Relaxed structures: Cu3Al

In Cu3Al, one Cu atom in 24 (site 2 of 2) was replaced by Ni, Ag or Au. All runs used one cell of 32 atoms, in which the atoms and the lattice relaxed.

Cu3Al (Pmmn), relaxed in r2SCAN:
{"group": "Pmmn", "origin": 2, "cell": {"a": 4.189, "b": 5.161, "c": 4.458}, "sites": [["Al", "2b", 0.25, 0.75, 0.8329], ["Cu", "2a", 0.25, 0.25, 0.8305], ["Cu", "4e", 0.25, 0.0009, 0.3337]]}

Cu3Al (Pmmn), relaxed in HSE06:
{"group": "Pmmn", "origin": 2, "cell": {"a": 4.24, "b": 5.226, "c": 4.497}, "sites": [["Al", "2b", 0.25, 0.75, 0.8308], ["Cu", "2a", 0.25, 0.25, 0.8308], ["Cu", "4e", 0.25, 0.0008, 0.3322]]}

Ni substituting for Cu (site 2 of 2) in Cu3Al (Pmmn), 1 in 24, relaxed in r2SCAN:
32
Lattice="-4.1861 -5.1645 -4.4532 4.1861 5.1495 -4.436 4.1861 -5.1645 -4.4532" pbc="T T T"
Cu 4.188 -3.892 -11.858
Cu 2.093 -6.47 -10.378
Cu 2.093 -3.871 -10.382
Al 4.228 -2.621 -9.653
Al 2.093 -5.164 -8.167
Cu 2.093 -2.585 -8.161
Cu 2.093 -7.744 -8.124
Cu 6.279 -2.583 -8.125
Al 2.093 0.015 -8.095
Al 6.279 -0.006 -8.141
Cu -0.003 -6.45 -7.42
Cu 0.002 -3.889 -7.412
Cu 4.184 -3.889 -7.412
Cu 0.003 -1.307 -7.417
Cu 4.183 -1.307 -7.417
Cu 4.185 1.273 -7.404
Cu -2.093 -6.455 -5.934
Cu 2.093 -6.446 -5.937
Cu -2.093 -3.879 -5.923
Cu 2.093 -3.87 -5.937
Cu 2.093 -1.311 -5.931
Ni 2.093 1.285 -5.898
Cu -0.008 -5.175 -5.201
Al -0.004 -2.594 -5.19
Al 4.19 -2.594 -5.19
Cu 0.003 -0.017 -5.213
Cu 4.183 -0.017 -5.213
Al 4.144 2.544 -5.199
Cu 2.093 -2.575 -3.692
Al 2.093 0.018 -3.738
Cu 0.003 -1.286 -2.967
Cu 0.008 -0.011 -0.748

Ni substituting for Cu (site 2 of 2) in Cu3Al (Pmmn), 1 in 24, relaxed in PBEsol:
32
Lattice="-4.1746 -5.1453 -4.4455 4.1746 5.1326 -4.4308 4.1746 -5.1453 -4.4455" pbc="T T T"
Cu 4.176 -3.875 -11.837
Cu 2.087 -6.446 -10.363
Cu 2.087 -3.856 -10.369
Al 4.215 -2.607 -9.634
Al 2.087 -5.144 -8.158
Cu 2.087 -7.716 -8.109
Cu 2.087 -2.575 -8.147
Cu 6.262 -2.573 -8.112
Al 2.087 0.015 -8.088
Al 6.262 -0.004 -8.134
Cu -0.003 -6.425 -7.405
Cu 0.002 -3.873 -7.398
Cu 4.172 -3.873 -7.398
Cu 0.003 -1.299 -7.403
Cu 4.172 -1.299 -7.403
Cu 4.173 1.27 -7.392
Cu -2.087 -6.432 -5.926
Cu 2.087 -6.423 -5.929
Cu -2.087 -3.864 -5.915
Cu 2.087 -3.855 -5.93
Cu 2.087 -1.306 -5.925
Ni 2.087 1.282 -5.893
Cu -0.008 -5.155 -5.194
Al -0.003 -2.583 -5.178
Al 4.178 -2.583 -5.178
Cu 0.003 -0.016 -5.207
Cu 4.172 -0.016 -5.207
Al 4.135 2.538 -5.188
Cu 2.087 -2.566 -3.685
Al 2.087 0.017 -3.735
Cu 0.003 -1.28 -2.959
Cu 0.008 -0.01 -0.749

Ni substituting for Cu (site 2 of 2) in Cu3Al (Pmmn), 1 in 24, relaxed in HSE06:
32
Lattice="-4.2371 -5.2425 -4.4989 4.2371 5.2022 -4.4525 4.2371 -5.2425 -4.4989" pbc="T T T"
Cu 4.238 -3.98 -11.959
Cu 2.119 -6.577 -10.458
Cu 2.119 -3.939 -10.46
Al 4.299 -2.698 -9.744
Cu 2.119 -7.858 -8.198
Al 2.119 -5.244 -8.234
Cu 2.119 -2.632 -8.232
Cu 6.356 -2.63 -8.186
Al 6.356 -0.023 -8.185
Al 2.119 0.01 -8.116
Cu -0.005 -6.558 -7.499
Cu 0.003 -3.967 -7.481
Cu 4.234 -3.967 -7.481
Cu 0.004 -1.354 -7.482
Cu 4.233 -1.354 -7.482
Cu 4.236 1.263 -7.46
Cu -2.119 -6.543 -5.988
Cu 2.119 -6.533 -5.99
Cu -2.119 -3.943 -5.963
Cu 2.119 -3.929 -5.985
Cu 2.119 -1.339 -5.967
Ni 2.119 1.293 -5.916
Cu 0.001 -0.041 -5.254
Cu 4.236 -0.041 -5.254
Cu -0.009 -5.263 -5.248
Al -0.005 -2.649 -5.244
Al 4.243 -2.65 -5.244
Al 4.175 2.545 -5.245
Al 2.119 0.025 -3.772
Cu 2.119 -2.612 -3.728
Cu 0.005 -1.316 -3.001
Cu 0.009 -0.021 -0.749

Ag substituting for Cu (site 2 of 2) in Cu3Al (Pmmn), 1 in 24, relaxed in r2SCAN:
32
Lattice="-4.2114 -5.1815 -4.4835 4.2114 5.1878 -4.4907 4.2114 -5.1815 -4.4835" pbc="T T T"
Cu 4.168 -3.884 -11.995
Cu 2.106 -6.471 -10.473
Cu 2.106 -3.876 -10.472
Cu 4.164 -5.203 -9.702
Al 4.164 -2.554 -9.696
Cu 2.106 -7.744 -8.267
Al 2.106 -0.025 -8.284
Al 2.106 -5.171 -8.207
Cu 2.106 -2.598 -8.202
Cu 6.317 -2.565 -8.162
Al 6.317 0 -8.228
Cu 0.009 -6.485 -7.462
Cu -0.003 -3.885 -7.48
Cu 4.214 -3.885 -7.48
Cu 0.006 -1.27 -7.465
Cu 4.205 -1.27 -7.465
Cu 4.254 1.298 -7.511
Cu -2.106 -6.493 -5.993
Cu 2.106 -6.432 -5.975
Cu -2.106 -3.883 -5.984
Cu 2.106 -3.882 -5.978
Cu 2.106 -1.347 -5.984
Ag 2.106 1.302 -5.99
Cu -0.001 -5.173 -5.255
Cu 4.212 -5.173 -5.255
Al -0.001 -2.591 -5.246
Al 4.213 -2.591 -5.246
Cu 4.259 -0.022 -5.218
Al 4.259 2.628 -5.212
Cu 2.106 -2.589 -3.733
Al 2.106 -0.03 -3.691
Cu -0.009 -1.303 -2.979

Ag substituting for Cu (site 2 of 2) in Cu3Al (Pmmn), 1 in 24, relaxed in PBEsol:
32
Lattice="-4.1979 -5.1626 -4.4763 4.1979 5.1673 -4.4818 4.1979 -5.1626 -4.4763" pbc="T T T"
Cu 4.156 -3.873 -11.97
Cu 2.099 -6.449 -10.458
Cu 2.099 -3.862 -10.457
Cu 4.152 -5.185 -9.688
Al 4.154 -2.547 -9.676
Cu 2.099 -7.716 -8.251
Al 2.099 -0.023 -8.268
Al 2.099 -5.153 -8.199
Cu 2.099 -2.588 -8.188
Al 6.297 -0.001 -8.217
Cu 6.297 -2.557 -8.149
Cu -0.002 -3.873 -7.464
Cu 4.2 -3.873 -7.464
Cu 4.24 1.29 -7.494
Cu 0.009 -6.46 -7.448
Cu 0.006 -1.267 -7.45
Cu 4.192 -1.267 -7.45
Cu -2.099 -6.469 -5.985
Cu 2.099 -6.409 -5.97
Cu -2.099 -3.868 -5.977
Cu 2.099 -3.867 -5.971
Cu 2.099 -1.342 -5.975
Ag 2.099 1.298 -5.98
Cu -0.001 -5.155 -5.247
Cu 4.199 -5.155 -5.247
Al -0.001 -2.582 -5.233
Al 4.199 -2.582 -5.233
Cu 4.244 -0.022 -5.212
Al 4.242 2.615 -5.2
Cu 2.099 -2.58 -3.725
Al 2.099 -0.028 -3.69
Cu -0.009 -1.297 -2.972

Ag substituting for Cu (site 2 of 2) in Cu3Al (Pmmn), 1 in 24, relaxed in HSE06:
32
Lattice="-4.2608 -5.2462 -4.5182 4.2608 5.2567 -4.5302 4.2608 -5.2462 -4.5182" pbc="T T T"
Cu 4.222 -3.929 -12.095
Cu 2.13 -6.549 -10.55
Cu 2.13 -3.921 -10.553
Cu 4.215 -5.264 -9.779
Al 4.214 -2.579 -9.786
Cu 2.13 -7.843 -8.329
Al 2.13 -5.237 -8.265
Cu 2.13 -2.631 -8.274
Al 2.13 -0.024 -8.342
Al 6.391 0.003 -8.286
Cu 6.391 -2.597 -8.231
Cu 4.3 1.318 -7.577
Cu 0.009 -6.565 -7.528
Cu -0.001 -3.931 -7.546
Cu 4.262 -3.931 -7.546
Cu 0.006 -1.285 -7.534
Cu 4.255 -1.285 -7.534
Cu -2.13 -6.574 -6.033
Cu 2.13 -6.515 -6.014
Cu -2.13 -3.931 -6.025
Cu 2.13 -3.929 -6.019
Cu 2.13 -1.357 -6.027
Ag 2.13 1.321 -6.03
Cu -0.003 -5.234 -5.295
Cu 4.264 -5.234 -5.295
Al -0.002 -2.62 -5.298
Al 4.263 -2.62 -5.298
Cu 4.307 -0.017 -5.261
Al 4.308 2.668 -5.268
Cu 2.13 -2.623 -3.764
Al 2.13 -0.031 -3.71
Cu -0.009 -1.318 -3.01

Au substituting for Cu (site 2 of 2) in Cu3Al (Pmmn), 1 in 24, relaxed in r2SCAN:
32
Lattice="-4.213 -5.1867 -4.4841 4.213 5.1913 -4.4895 4.213 -5.1867 -4.4841" pbc="T T T"
Cu 4.164 -3.889 -11.999
Cu 2.107 -6.48 -10.472
Cu 2.107 -3.875 -10.473
Cu 4.158 -5.216 -9.709
Al 4.178 -2.564 -9.704
Cu 2.107 -7.743 -8.266
Al 2.107 -0.02 -8.262
Al 2.107 -5.173 -8.214
Cu 2.107 -2.6 -8.21
Al 6.32 0 -8.223
Cu 6.32 -2.566 -8.146
Cu 0.002 -6.479 -7.468
Cu 0.003 -3.892 -7.473
Cu 4.21 -3.892 -7.473
Cu 0.002 -1.284 -7.473
Cu 4.211 -1.284 -7.473
Cu 4.262 1.298 -7.515
Cu -2.107 -6.499 -5.991
Cu 2.107 -6.424 -5.982
Cu -2.107 -3.894 -5.977
Cu 2.107 -3.886 -5.976
Cu 2.107 -1.36 -5.99
Au 2.107 1.304 -5.977
Cu -0.004 -5.184 -5.248
Al -0.002 -2.596 -5.245
Al 4.215 -2.596 -5.245
Cu 4.268 -0.03 -5.224
Al 4.248 2.623 -5.22
Cu 2.107 -2.586 -3.733
Al 2.107 -0.019 -3.699
Cu -0.002 -1.293 -2.983
Cu 0.004 0.003 -0.764

Au substituting for Cu (site 2 of 2) in Cu3Al (Pmmn), 1 in 24, relaxed in PBEsol:
32
Lattice="-4.2004 -5.168 -4.4764 4.2004 5.1712 -4.48 4.2004 -5.168 -4.4764" pbc="T T T"
Cu 4.153 -3.878 -11.974
Cu 2.1 -6.459 -10.455
Cu 2.1 -3.862 -10.456
Cu 4.147 -5.198 -9.693
Al 4.166 -2.556 -9.684
Cu 2.1 -7.716 -8.247
Al 2.1 -5.155 -8.204
Cu 2.1 -2.591 -8.195
Al 2.1 -0.02 -8.249
Al 6.301 -0.001 -8.211
Cu 6.301 -2.559 -8.132
Cu 0.001 -6.455 -7.452
Cu 0.003 -3.879 -7.457
Cu 4.197 -3.879 -7.457
Cu 0.002 -1.28 -7.456
Cu 4.198 -1.28 -7.456
Cu 4.248 1.29 -7.497
Cu -2.1 -6.476 -5.983
Cu 2.1 -6.403 -5.976
Cu -2.1 -3.878 -5.968
Cu 2.1 -3.872 -5.969
Cu 2.1 -1.355 -5.981
Au 2.1 1.298 -5.966
Cu -0.004 -5.166 -5.24
Al -0.002 -2.588 -5.231
Al 4.202 -2.588 -5.231
Cu 4.253 -0.03 -5.217
Al 4.235 2.612 -5.208
Cu 2.1 -2.577 -3.724
Al 2.1 -0.019 -3.695
Cu -0.001 -1.287 -2.976
Cu 0.004 0.002 -0.764

Au substituting for Cu (site 2 of 2) in Cu3Al (Pmmn), 1 in 24, relaxed in HSE06:
32
Lattice="-4.2611 -5.2537 -4.5218 4.2611 5.2539 -4.5219 4.2611 -5.2537 -4.5218" pbc="T T T"
Cu 4.218 -3.944 -12.097
Cu 2.131 -3.927 -10.553
Cu 2.131 -6.568 -10.549
Cu 4.209 -5.286 -9.791
Al 4.233 -2.605 -9.797
Cu 2.131 -7.846 -8.325
Al 2.131 -5.242 -8.276
Cu 2.131 -2.636 -8.284
Al 2.131 -0.018 -8.307
Al 6.392 -0.001 -8.274
Cu 6.392 -2.602 -8.216
Cu 4.304 1.31 -7.575
Cu 0 -6.562 -7.536
Cu 0.005 -3.945 -7.539
Cu 4.256 -3.945 -7.539
Cu 0.002 -1.309 -7.541
Cu 4.259 -1.309 -7.541
Cu -2.131 -6.58 -6.034
Cu 2.131 -6.511 -6.023
Cu -2.131 -3.946 -6.017
Cu 2.131 -3.937 -6.019
Cu 2.131 -1.374 -6.033
Au 2.131 1.317 -6.012
Cu -0.006 -5.253 -5.287
Al -0.004 -2.633 -5.295
Al 4.265 -2.633 -5.295
Cu 4.313 -0.032 -5.269
Al 4.289 2.649 -5.275
Cu 2.131 -2.619 -3.764
Al 2.131 -0.016 -3.725
Cu 0 -1.308 -3.015
Cu 0.006 0.001 -0.765
